Relaxed structures: Si3GeO8

One point defect at a time was put into Si3GeO8: O vacancy (site 2 of 4); Ge-on-Si antisite (site 2 of 2). The perfect cell has 24 atoms. Its lattice was held, and the atoms relaxed.

A neutral O vacancy (site 2 of 4) in Si3GeO8 (C2), 24-atom cell, relaxed in PBE (GPAW) (doubtful):
23
Lattice="5.0765 5.0765 0 5.0819 -5.0819 -0.0193 0.0108 5.0657 -7.0762" pbc="T T T"
Si 6.55 1.471 -7.024
O 6.12 8.065 -6.664
O 6.658 2.939 -6.329
O 6.403 5.54 -5.988
O 1.637 5.424 -5.83
Si 1.076 3.965 -5.35
Si 6.21 4.089 -5.266
O 4.603 -0.921 -4.879
O 4.602 3.955 -4.95
O 1.975 3.39 -4.086
O 7.065 3.99 -3.852
Ge 3.666 3.461 -3.542
Ge 8.771 3.66 -3.453
O 9.107 1.939 -3.168
O 4.287 1.886 -3.017
O 3.896 4.529 -2.151
O 4.231 -0.566 -1.984
Si 8.957 1.044 -1.788
Si 4.207 1.047 -1.581
O 7.503 1.414 -1.142
O 2.736 1.399 -0.939
O 5.114 -3.757 -0.742
Si 6.159 1.474 -0.199

A neutral Ge-on-Si antisite (site 2 of 2) in Si3GeO8 (C2), 24-atom cell, relaxed in PBE (GPAW):
{"group": "C2", "cell": {"a": 15.855, "b": 7.179, "c": 7.187, "beta": 116.65}, "sites": [["Ge", "2a", 0, 0.3071, 0], ["Ge", "4c", 0.2498, 0.6925, 0.2506], ["O", "4c", 0.0319, 0.9462, 0.7052], ["O", "4c", 0.0332, 0.4545, 0.2179], ["O", "4c", 0.0917, 0.6852, 0.5326], ["O", "4c", 0.0999, 0.1752, 0.0344], ["O", "4c", 0.1465, 0.8154, 0.0856], ["O", "4c", 0.1497, 0.3312, 0.6041], ["O", "4c", 0.22, 0.0359, 0.9002], ["O", "4c", 0.2216, 0.5547, 0.4193], ["Si", "2b", 0, 0.8114, 0.5], ["Si", "4c", 0.1239, 0.994, 0.9264], ["Si", "4c", 0.1244, 0.506, 0.4388]]}
